Computed properties of SrScSn2Si2 (Amm2)

SrScSn2Si2 was modelled from SrTiSn2Si2 (Amm2; itself made from YAlGe by substitution) by replacing Ti by Sc.

PBEsol: plane-wave DFT (VASP), gave the structure

Computing times, on virtual CPUs of a shared server
Method | k-points | One run
PBEsol (VASP) | 5×9×9 | 3 min on 2 CPUs
One run is the wall time to compute the 6-atom cell from scratch, at fixed geometry with those k-points, plus any analysis of its bands, orbitals and charges, which differs between methods.

The density of states is a broadened average over interpolated bands, and can be 20% or more from the value at the Fermi level itself.

The crystal is orthorhombic (Amm2). Its primitive cell in POSCAR format:
SrScSn2Si2
1.0
6.2923 0 0
0 2.1224 5.1058
0 -2.1224 5.1058
Si Sc Sr Sn
2 1 1 2
Direct
0.5 0.6095 0.6095
0 0.398 0.398
0.5 0.3086 0.3086
0 0.6958 0.6958
0.7405 0.9941 0.9941
0.2595 0.9941 0.9941

Formation energy (eV/atom): PBEsol gives −0.291
Volume per atom (Å³): PBEsol gives 22.73
Density of states at E_F (states/eV per atom): PBEsol gives 0.41

It has no band gap in PBEsol. The machine-learned potential SevenNet-l3i5 has no result, as it relaxes the parent to another structure.